Relaxed structures: Nb3Sn

In Nb3Sn, one Nb atom in 24 was replaced by Mg, Ag or Cd. All runs used one cell of 32 atoms, in which the atoms and the lattice relaxed.

Mg substituting for Nb in Nb3Sn (Pm-3n), 1 in 24, relaxed in r2SCAN:
{"group": "I-4m2", "cell": {"a": 10.612, "c": 10.638}, "sites": [["Mg", "2a", 0, 0, 0], ["Nb", "2b", 0, 0, 0.5], ["Nb", "2c", 0, 0.5, 0.25], ["Nb", "2d", 0, 0.5, 0.75], ["Nb", "4e", 0, 0, 0.2619], ["Nb", "4f", 0, 0.5, 0.5027], ["Nb", "16j", 0.125, 0.2527, 0.1294], ["Nb", "16j", 0.1268, 0.2507, 0.6252], ["Sn", "8i", 0, 0.2503, 0.8736], ["Sn", "8i", 0, 0.2518, 0.3772]]}

Mg substituting for Nb in Nb3Sn (Pm-3n), 1 in 24, relaxed in PBEsol:
{"group": "I-4m2", "cell": {"a": 10.517, "c": 10.557}, "sites": [["Mg", "2a", 0, 0, 0], ["Nb", "2b", 0, 0, 0.5], ["Nb", "2c", 0, 0.5, 0.25], ["Nb", "2d", 0, 0.5, 0.75], ["Nb", "4e", 0, 0, 0.2618], ["Nb", "4f", 0, 0.5, 0.503], ["Nb", "16j", 0.1245, 0.2523, 0.1288], ["Nb", "16j", 0.1267, 0.2509, 0.625], ["Sn", "8i", 0, 0.2502, 0.8732], ["Sn", "8i", 0, 0.2518, 0.3771]]}

Ag substituting for Nb in Nb3Sn (Pm-3n), 1 in 24, relaxed in r2SCAN:
{"group": "I-4m2", "cell": {"a": 10.599, "c": 10.618}, "sites": [["Ag", "2a", 0, 0, 0], ["Nb", "2b", 0, 0, 0.5], ["Nb", "2c", 0, 0.5, 0.25], ["Nb", "2d", 0, 0.5, 0.75], ["Nb", "4e", 0, 0, 0.2611], ["Nb", "4f", 0, 0.5, 0.5028], ["Nb", "16j", 0.1254, 0.2522, 0.1281], ["Nb", "16j", 0.127, 0.2505, 0.6255], ["Sn", "8i", 0, 0.2504, 0.8735], ["Sn", "8i", 0, 0.2518, 0.3763]]}

Ag substituting for Nb in Nb3Sn (Pm-3n), 1 in 24, relaxed in PBEsol:
{"group": "I-4m2", "cell": {"a": 10.504, "c": 10.54}, "sites": [["Ag", "2a", 0, 0, 0], ["Nb", "2b", 0, 0, 0.5], ["Nb", "2c", 0, 0.5, 0.25], ["Nb", "2d", 0, 0.5, 0.75], ["Nb", "4e", 0, 0, 0.2609], ["Nb", "4f", 0, 0.5, 0.5032], ["Nb", "16j", 0.1248, 0.2518, 0.1278], ["Nb", "16j", 0.1269, 0.2506, 0.6254], ["Sn", "8i", 0, 0.2502, 0.8734], ["Sn", "8i", 0, 0.2518, 0.3764]]}

Cd substituting for Nb in Nb3Sn (Pm-3n), 1 in 24, relaxed in r2SCAN:
{"group": "I-4m2", "cell": {"a": 10.617, "c": 10.637}, "sites": [["Cd", "2a", 0, 0, 0], ["Nb", "2b", 0, 0, 0.5], ["Nb", "2c", 0, 0.5, 0.25], ["Nb", "2d", 0, 0.5, 0.75], ["Nb", "4e", 0, 0, 0.2626], ["Nb", "4f", 0, 0.5, 0.502], ["Nb", "16j", 0.1254, 0.2523, 0.1282], ["Nb", "16j", 0.1268, 0.2502, 0.6252], ["Sn", "8i", 0, 0.2521, 0.3764], ["Sn", "8i", 0, 0.253, 0.8721]]}

Cd substituting for Nb in Nb3Sn (Pm-3n), 1 in 24, relaxed in PBEsol:
{"group": "I-4m2", "cell": {"a": 10.521, "c": 10.558}, "sites": [["Cd", "2a", 0, 0, 0], ["Nb", "2b", 0, 0, 0.5], ["Nb", "2c", 0, 0.5, 0.25], ["Nb", "2d", 0, 0.5, 0.75], ["Nb", "4e", 0, 0, 0.2625], ["Nb", "4f", 0, 0.5, 0.5024], ["Nb", "16j", 0.1249, 0.2519, 0.1279], ["Nb", "16j", 0.1267, 0.2504, 0.6252], ["Sn", "8i", 0, 0.2521, 0.3764], ["Sn", "8i", 0, 0.2528, 0.8719]]}
